Relaxed structures: NaBF4

In NaBF4, every Na atom was replaced by Li, Rb or Ag. Each began in the structure of NaBF4, and the atoms and the lattice relaxed within its symmetry.

NaBF4 (Cmcm), relaxed in LDA (VASP):
{"group": "Cmcm", "cell": {"a": 6.599, "b": 5.918, "c": 6.619}, "sites": [["B", "4c", 0, 0.1457, 0.75], ["F", "8f", 0, 0.2849, 0.5789], ["F", "8g", 0.172, 0.0074, 0.75], ["Na", "4c", 0, 0.3567, 0.25]]}

LiBF4 (Cmcm), relaxed in PBEsol (our DFT code):
{"group": "Cmcm", "cell": {"a": 6.206, "b": 7.092, "c": 6.0}, "sites": [["B", "4c", 0, 0.1918, 0.75], ["F", "8f", 0, 0.3128, 0.5617], ["F", "8g", 0.1838, 0.0793, 0.75], ["Li", "4c", 0, 0.4124, 0.25]]}

RbBF4 (Cmcm), relaxed in r2SCAN (our DFT code):
{"group": "Cmcm", "cell": {"a": 7.724, "b": 7.056, "c": 7.93}, "sites": [["B", "4c", 0, 0.1798, 0.75], ["F", "8f", 0, 0.2957, 0.6063], ["F", "8g", 0.1476, 0.0641, 0.75], ["Rb", "4c", 0, 0.3183, 0.25]]}

AgBF4 (Cmcm), relaxed in PBEsol (our DFT code):
{"group": "Cmcm", "cell": {"a": 7.033, "b": 6.359, "c": 7.244}, "sites": [["Ag", "4c", 0, 0.3323, 0.25], ["B", "4c", 0, 0.1657, 0.75], ["F", "8f", 0, 0.2958, 0.593], ["F", "8g", 0.1619, 0.0352, 0.75]]}

AgBF4 (Cmcm), relaxed in LDA (VASP):
{"group": "Cmcm", "cell": {"a": 6.781, "b": 6.193, "c": 6.982}, "sites": [["Ag", "4c", 0, 0.3472, 0.25], ["B", "4c", 0, 0.1504, 0.75], ["F", "8f", 0, 0.2836, 0.5879], ["F", "8g", 0.1671, 0.0165, 0.75]]}

AgBF4 (Cmcm), relaxed in r2SCAN (our DFT code):
{"group": "Cmcm", "cell": {"a": 6.995, "b": 6.365, "c": 7.201}, "sites": [["Ag", "4c", 0, 0.34, 0.25], ["B", "4c", 0, 0.1577, 0.75], ["F", "8f", 0, 0.2869, 0.5925], ["F", "8g", 0.1623, 0.028, 0.75]]}

AgBF4 (Cmcm), held on the lattice of NaBF4, relaxed in PBEsol (our DFT code):
{"group": "Cmcm", "cell": {"a": 6.863, "b": 6.193, "c": 6.868}, "sites": [["Ag", "4c", 0, 0.3709, 0.25], ["B", "4c", 0, 0.1279, 0.75], ["F", "8f", 0, 0.2616, 0.5852], ["F", "8g", 0.1658, 0.0048, 0.25]]}
